Relaxed structures: Si3N4

In Si3N4, one Si atom in 12 (site 1 of 2) was replaced by Pd or Re. All runs used one cell of 28 atoms, in which the atoms and the lattice relaxed.

Pd substituting for Si (site 1 of 2) in Si3N4 (P31c), 1 in 12, relaxed in HSE06:
28
Lattice="-0.0031 0.0254 5.6419 7.761 0.0983 -0.0047 -3.7952 6.7861 0.0323" pbc="T T T"
Pd 0.529 6.009 0.136
N -0.072 4.27 0.354
N 0.01 0.015 1.192
Si 1.687 0.556 1.2
Si 6.496 1.299 1.174
N 4.985 4.196 1.237
Si 3.573 5.21 1.216
N 4.951 0.659 1.332
N 1.785 2.336 1.284
N -1.154 2.239 2.575
N 2.69 4.73 2.639
N 2.508 0.091 2.656
Si 4.117 0.746 2.836
Si 2.338 3.01 2.819
Si 5.255 3.415 2.788
N 3.9 2.42 3.191
Si -0.29 1.729 3.977
Si 2.65 5.819 3.982
Si -2.118 6.208 4.046
N -3.753 6.798 4.017
N 1.204 2.672 4.095
N -2.181 4.458 4.064
N 1.259 6.779 4.059
N 6.542 2.242 5.364
N 2.478 4.867 5.508
N -1.384 6.648 5.522
Si 1.381 3.431 5.639
Si -1.669 3.811 5.589

Pd substituting for Si (site 1 of 2) in Si3N4 (P31c), 1 in 12, relaxed in PBEsol:
28
Lattice="-0.0084 0.0217 5.6658 7.7853 0.0875 -0.012 -3.8167 6.8058 0.0315" pbc="T T T"
Pd 0.534 6.019 0.126
N -0.077 4.271 0.385
N 0.006 0.015 1.197
Si 1.691 0.55 1.204
Si 6.517 1.294 1.17
N 4.989 4.199 1.237
Si 3.572 5.213 1.212
N 4.958 0.654 1.325
N 1.788 2.332 1.287
N -1.16 2.253 2.579
N 2.689 4.729 2.64
N 2.509 0.088 2.668
Si 4.124 0.738 2.839
Si 2.337 3.006 2.83
Si 5.263 3.417 2.794
N 3.906 2.416 3.206
Si -0.302 1.729 3.991
Si 2.647 5.823 3.985
N -3.775 6.816 4.035
N 1.262 6.794 4.043
N 1.197 2.672 4.111
N -2.199 4.47 4.083
Si -2.133 6.225 4.066
N 6.547 2.239 5.376
N 2.474 4.867 5.52
Si -1.685 3.831 5.619
N -1.399 6.651 5.551
Si 1.371 3.43 5.664

Pd substituting for Si (site 1 of 2) in Si3N4 (P31c), 1 in 12, relaxed in r2SCAN:
28
Lattice="-0.0031 0.0288 5.6533 7.7735 0.0896 -0.0046 -3.809 6.7964 0.0363" pbc="T T T"
Pd 0.519 6.021 0.151
N -0.077 4.256 0.366
N 0.006 0.016 1.197
Si 1.685 0.559 1.203
Si 6.508 1.295 1.182
N 4.993 4.195 1.244
Si 3.577 5.208 1.218
N 4.954 0.671 1.343
N 1.789 2.339 1.29
N -1.151 2.248 2.582
N 2.691 4.733 2.643
N 2.505 0.088 2.66
Si 4.112 0.744 2.844
Si 2.34 3.015 2.829
Si 5.267 3.415 2.798
N 3.904 2.42 3.202
Si -0.29 1.733 3.987
Si 2.645 5.82 3.988
N -3.769 6.81 4.029
N 1.251 6.771 4.04
N 1.204 2.677 4.108
N -2.186 4.466 4.078
Si -2.132 6.219 4.058
N 6.542 2.232 5.375
N 2.493 4.863 5.515
N -1.409 6.673 5.534
Si -1.674 3.816 5.604
Si 1.385 3.439 5.654

Re substituting for Si (site 1 of 2) in Si3N4 (P31c), 1 in 12, spin-polarized, relaxed in HSE06:
28
Lattice="0.0045 0.0414 5.6967 7.7856 0.0426 0.006 -3.8557 6.7598 0.0466" pbc="T T T"
Re 0.544 6.074 0.105
N -0.06 4.307 0.356
N 0.002 0.019 1.215
Si 1.671 0.55 1.192
Si 6.528 1.249 1.243
Si 3.568 5.126 1.231
N 1.768 2.318 1.314
N 5.005 4.14 1.281
N 4.972 0.552 1.393
N -1.187 2.236 2.645
N 2.473 0.073 2.661
N 2.72 4.644 2.669
Si 4.085 0.68 2.856
Si 2.333 2.948 2.864
Si 5.253 3.376 2.854
N 3.905 2.345 3.23
N 0.013 0.04 4.028
Si -0.302 1.751 4.049
Si 2.631 5.724 4.01
N 1.122 6.523 4.012
N -2.225 4.465 4.141
Si -2.198 6.226 4.111
N 1.2 2.663 4.162
N 6.555 2.199 5.469
N 2.492 4.836 5.567
N -1.428 6.707 5.558
Si 1.369 3.434 5.718
Si -1.655 3.843 5.671

Re substituting for Si (site 1 of 2) in Si3N4 (P31c), 1 in 12, spin-polarized, relaxed in PBEsol:
28
Lattice="0.0063 0.0363 5.7173 7.8062 0.0419 0.0085 -3.8666 6.7737 0.0393" pbc="T T T"
Si 1.362 3.399 0.023
Re 0.567 6.089 0.099
N -0.061 4.327 0.368
N 0.005 0.017 1.214
Si 1.68 0.544 1.189
Si 6.55 1.251 1.242
Si 3.574 5.134 1.231
N 1.774 2.317 1.317
N 5.014 4.146 1.286
N 4.986 0.545 1.4
N -1.189 2.243 2.648
N 2.477 0.065 2.666
N 2.727 4.648 2.675
Si 4.089 0.673 2.869
Si 2.337 2.947 2.874
Si 5.263 3.381 2.863
N 3.915 2.343 3.25
N 0.016 0.039 4.046
Si 2.641 5.732 4.024
N 1.12 6.525 4.016
Si -0.305 1.755 4.059
Si -2.201 6.236 4.12
N 1.201 2.666 4.176
N -2.236 4.472 4.153
N 6.569 2.205 5.485
N 2.496 4.84 5.582
N -1.405 6.71 5.567
Si -1.661 3.858 5.69

Re substituting for Si (site 1 of 2) in Si3N4 (P31c), 1 in 12, spin-polarized, relaxed in r2SCAN:
28
Lattice="0.0057 0.0408 5.702 7.7936 0.0405 0.0077 -3.8616 6.7666 0.0451" pbc="T T T"
Re 0.536 6.086 0.106
N -0.061 4.308 0.36
N 0.001 0.019 1.215
Si 1.671 0.552 1.193
Si 6.534 1.247 1.244
Si 3.573 5.128 1.232
N 1.772 2.321 1.317
N 5.012 4.141 1.285
N 4.972 0.561 1.397
N -1.184 2.237 2.646
N 2.475 0.066 2.66
N 2.72 4.651 2.67
Si 4.084 0.677 2.862
Si 2.336 2.955 2.87
Si 5.263 3.375 2.859
N 3.909 2.345 3.238
N 0.013 0.039 4.032
Si 2.632 5.727 4.016
N 1.121 6.524 4.009
Si -0.301 1.752 4.052
N -2.224 4.467 4.146
Si -2.203 6.229 4.111
N 1.201 2.668 4.167
N 6.559 2.195 5.473
N 2.506 4.831 5.568
N -1.435 6.723 5.557
Si 1.375 3.438 5.725
Si -1.655 3.842 5.676
